Relaxed structures: UAs

In UAs, one U atom in 16 was replaced by Y, Zr or La. All runs used one cell of 32 atoms, in which the atoms and the lattice relaxed.

UAs (Fm-3m), spin-polarized, relaxed in r2SCAN (doubtful):
{"group": "Fm-3m", "cell": {"a": 5.952}, "sites": [["As", "4a", 0, 0, 0], ["U", "4b", 0, 0, 0.5]]}

Y substituting for U in UAs (Fm-3m), 1 in 16, spin-polarized, relaxed in PBEsol:
{"group": "Im-3m", "cell": {"a": 11.38}, "sites": [["As", "8c", 0.25, 0.25, 0.25], ["As", "12d", 0, 0.25, 0.5], ["As", "12e", 0, 0, 0.2503], ["U", "6b", 0, 0, 0.5], ["U", "24h", 0, 0.25, 0.25], ["Y", "2a", 0, 0, 0]]}

Y substituting for U in UAs (Fm-3m), 1 in 16, spin-polarized, relaxed in rVV10:
{"group": "Im-3m", "cell": {"a": 11.705}, "sites": [["As", "8c", 0.25, 0.25, 0.25], ["As", "12d", 0, 0.25, 0.5], ["As", "12e", 0, 0, 0.2489], ["U", "6b", 0, 0, 0.5], ["U", "24h", 0, 0.2502, 0.2502], ["Y", "2a", 0, 0, 0]]}

Y substituting for U in UAs (Fm-3m), 1 in 16, spin-polarized, relaxed in r2SCAN:
{"group": "Im-3m", "cell": {"a": 11.879}, "sites": [["As", "8c", 0.25, 0.25, 0.25], ["As", "12d", 0, 0.25, 0.5], ["As", "12e", 0, 0, 0.2476], ["U", "6b", 0, 0, 0.5], ["U", "24h", 0, 0.2495, 0.2495], ["Y", "2a", 0, 0, 0]]}

Zr substituting for U in UAs (Fm-3m), 1 in 16, spin-polarized, relaxed in PBEsol:
{"group": "Im-3m", "cell": {"a": 11.334}, "sites": [["As", "8c", 0.25, 0.25, 0.25], ["As", "12d", 0, 0.25, 0.5], ["As", "12e", 0, 0, 0.2453], ["U", "6b", 0, 0, 0.5], ["U", "24h", 0, 0.2493, 0.2493], ["Zr", "2a", 0, 0, 0]]}

Zr substituting for U in UAs (Fm-3m), 1 in 16, spin-polarized, relaxed in rVV10:
{"group": "Im-3m", "cell": {"a": 11.66}, "sites": [["As", "8c", 0.25, 0.25, 0.25], ["As", "12d", 0, 0.25, 0.5], ["As", "12e", 0, 0, 0.2436], ["U", "6b", 0, 0, 0.5], ["U", "24h", 0, 0.2494, 0.2494], ["Zr", "2a", 0, 0, 0]]}

Zr substituting for U in UAs (Fm-3m), 1 in 16, spin-polarized, relaxed in r2SCAN:
{"group": "Im-3m", "cell": {"a": 11.82}, "sites": [["As", "8c", 0.25, 0.25, 0.25], ["As", "12d", 0, 0.25, 0.5], ["As", "12e", 0, 0, 0.2412], ["U", "6b", 0, 0, 0.5], ["U", "24h", 0, 0.2488, 0.2488], ["Zr", "2a", 0, 0, 0]]}

La substituting for U in UAs (Fm-3m), 1 in 16, spin-polarized, relaxed in PBEsol:
{"group": "Im-3m", "cell": {"a": 11.425}, "sites": [["As", "8c", 0.25, 0.25, 0.25], ["As", "12d", 0, 0.25, 0.5], ["As", "12e", 0, 0, 0.2558], ["La", "2a", 0, 0, 0], ["U", "6b", 0, 0, 0.5], ["U", "24h", 0, 0.2506, 0.2506]]}

La substituting for U in UAs (Fm-3m), 1 in 16, spin-polarized, relaxed in rVV10:
{"group": "Im-3m", "cell": {"a": 11.769}, "sites": [["As", "8c", 0.25, 0.25, 0.25], ["As", "12d", 0, 0.25, 0.5], ["As", "12e", 0, 0, 0.2558], ["La", "2a", 0, 0, 0], ["U", "6b", 0, 0, 0.5], ["U", "24h", 0, 0.2507, 0.2507]]}

La substituting for U in UAs (Fm-3m), 1 in 16, spin-polarized, relaxed in r2SCAN:
{"group": "Im-3m", "cell": {"a": 11.892}, "sites": [["As", "8c", 0.25, 0.25, 0.25], ["As", "12d", 0, 0.25, 0.5], ["As", "12e", 0, 0, 0.2558], ["La", "2a", 0, 0, 0], ["U", "6b", 0, 0, 0.5], ["U", "24h", 0, 0.2508, 0.2508]]}
